Relaxed structures: Ga2NP

Hydrostatic pressure was applied to Ga2NP. The atoms and the lattice relaxed at each pressure.

Ga2NP (P3m1), at 2.5 GPa, relaxed in PBEsol (VASP):
{"group": "P3m1", "cell": {"a": 3.475, "c": 5.808}, "sites": [["Ga", "1a", 0, 0, 0.0399], ["Ga", "1b", "1/3", "2/3", 0.4665], ["N", "1a", 0, 0, 0.3748], ["P", "1b", "1/3", "2/3", 0.8688]]}

Ga2NP (P3m1), at 5 GPa, relaxed in PBEsol (VASP):
{"group": "P3m1", "cell": {"a": 3.45, "c": 5.778}, "sites": [["Ga", "1a", 0, 0, 0.0403], ["Ga", "1b", "1/3", "2/3", 0.4664], ["N", "1a", 0, 0, 0.3754], ["P", "1b", "1/3", "2/3", 0.8679]]}

Ga2NP (P3m1), at 10 GPa, relaxed in PBEsol (VASP):
{"group": "P3m1", "cell": {"a": 3.405, "c": 5.725}, "sites": [["Ga", "1a", 0, 0, 0.0411], ["Ga", "1b", "1/3", "2/3", 0.4662], ["N", "1a", 0, 0, 0.3764], ["P", "1b", "1/3", "2/3", 0.8663]]}
